Relaxed structures: Al2O3

Biaxial strain was applied to Al2O3 in the (001) plane. Positive strain is tensile. The atoms and the rest of the lattice relaxed, so that the only stress is the imposed one.

Al2O3 (C2/m), +1% biaxial strain in the (001) plane, relaxed in PBEsol (VASP):
{"group": "C2/m", "cell": {"a": 11.927, "b": 2.95, "c": 5.61, "beta": 104.17}, "sites": [["Al", "4i", 0.089, 0, 0.794], ["Al", "4i", 0.1581, 0.5, 0.3168], ["O", "4i", 0.0044, 0.5, 0.7415], ["O", "4i", 0.1596, 0, 0.1091], ["O", "4i", 0.1739, 0, 0.5677]]}

Al2O3 (C2/m), +2% biaxial strain in the (001) plane, relaxed in PBEsol (VASP):
{"group": "C2/m", "cell": {"a": 12.045, "b": 2.979, "c": 5.587, "beta": 104.31}, "sites": [["Al", "4i", 0.0874, 0, 0.7921], ["Al", "4i", 0.158, 0.5, 0.3162], ["O", "4i", 0.0041, 0.5, 0.7403], ["O", "4i", 0.1578, 0, 0.1088], ["O", "4i", 0.1745, 0, 0.5695]]}

Al2O3 (C2/m), +3% biaxial strain in the (001) plane, relaxed in PBEsol (VASP):
{"group": "C2/m", "cell": {"a": 12.163, "b": 3.009, "c": 5.567, "beta": 104.47}, "sites": [["Al", "4i", 0.0861, 0, 0.7905], ["Al", "4i", 0.1578, 0.5, 0.3159], ["O", "4i", 0.004, 0.5, 0.7394], ["O", "4i", 0.156, 0, 0.1088], ["O", "4i", 0.175, 0, 0.5714]]}

Al2O3 (C2/m), +3% biaxial strain in the (001) plane, other dimensions held, relaxed in PBEsol (VASP):
{"group": "C2/m", "cell": {"a": 12.163, "b": 3.009, "c": 5.647, "beta": 104.48}, "sites": [["Al", "4i", 0.0873, 0, 0.7923], ["Al", "4i", 0.1573, 0.5, 0.3165], ["O", "4i", 0.0049, 0.5, 0.7397], ["O", "4i", 0.1555, 0, 0.1097], ["O", "4i", 0.1749, 0, 0.5713]]}

Al2O3 (C2/m), +3% biaxial strain in the (001) plane, other dimensions held, relaxed in PBE (CP2K):
{"group": "C2/m", "cell": {"a": 12.277, "b": 3.026, "c": 5.68, "beta": 104.41}, "sites": [["Al", "4i", 0.0874, 0, 0.7927], ["Al", "4i", 0.1571, 0.5, 0.3161], ["O", "4i", 0.0056, 0.5, 0.7404], ["O", "4i", 0.1551, 0, 0.1093], ["O", "4i", 0.1749, 0, 0.5714]]}
